Relaxed structures: GaSb

The crystal structure of GaSb at 2 GPa was changed from wurtzite to Pa-3, R-3m or zinc blende. The composition was held, and the atoms and the lattice relaxed at 2 GPa within each structure's symmetry.

GaSb (Pa-3), at 2 GPa, relaxed in PBEsol:
{"group": "Pa-3", "cell": {"a": 7.376}, "sites": [["Ga", "8c", 0.1583, 0.6583, 0.8417], ["Sb", "8c", 0.1361, 0.1361, 0.1361]]}

GaSb (R-3m), at 2 GPa, relaxed in PBEsol:
{"group": "R-3m", "cell": {"a": 4.273, "c": 21.038}, "sites": [["Ga", "6c", 0, 0, 0.4423], ["Sb", "6c", 0, 0, 0.0665]]}
